Relaxed structures: CoSn2

One point defect at a time was put into CoSn2: Co vacancy; Sn interstitial. The perfect cell has 24 atoms. Its lattice was held, and the atoms relaxed.

CoSn2 (I4/mcm), relaxed in PBE (VASP):
{"group": "I4/mcm", "cell": {"a": 6.377, "c": 5.485}, "sites": [["Co", "4a", 0, 0, 0.25], ["Sn", "8h", 0.1662, 0.3338, 0]]}

A neutral Co vacancy in CoSn2 (I4/mcm), 24-atom cell, spin-polarized, relaxed in PBE (VASP):
{"group": "I422", "cell": {"a": 9.019, "c": 10.971}, "sites": [["Co", "2b", 0, 0, 0.5], ["Co", "4c", 0, 0.5, 0], ["Co", "4d", 0, 0.5, 0.25], ["Co", "4e", 0, 0, 0.2461], ["Sn", "16k", 0.0819, 0.2515, 0.8727], ["Sn", "16k", 0.0831, 0.2497, 0.3748]]}

A neutral Sn interstitial in CoSn2 (I4/mcm), 24-atom cell, spin-polarized, relaxed in PBE (VASP):
25
Lattice="0 -6.3774 5.4854 -6.3774 0 5.4854 -6.3774 0 -5.4854" pbc="T T T"
Sn -4.395 -0.631 -2.994
Sn -7.283 -2.058 -2.744
Sn -7.397 -4.224 -0.109
Sn -5.461 -2.026 -0.116
Sn -2.039 -0.968 -0.048
Sn -8.529 -0.935 -0.049
Co -3.248 -3.187 0.162
Co -9.667 -3.66 1.109
Co -6.392 -6.354 1.19
Co -3.132 -3.119 2.254
Sn -8.425 -5.497 2.496
Sn -5.406 -4.2 2.625
Sn -7.106 -1.935 2.575
Sn -4.263 -0.916 2.724
Sn -9.558 -2.921 3.342
Co -6.431 -6.279 3.967
Co -3.186 -3.023 4.415
Sn -4.299 -5.481 5.265
Sn -10.735 -5.365 5.294
Sn -7.395 -4.286 5.352
Sn -5.392 -2.121 5.432
Co -6.429 -6.364 6.666
Sn -5.513 -4.345 7.897
Sn -8.441 -5.351 8.161
Co -6.376 -6.278 9.474
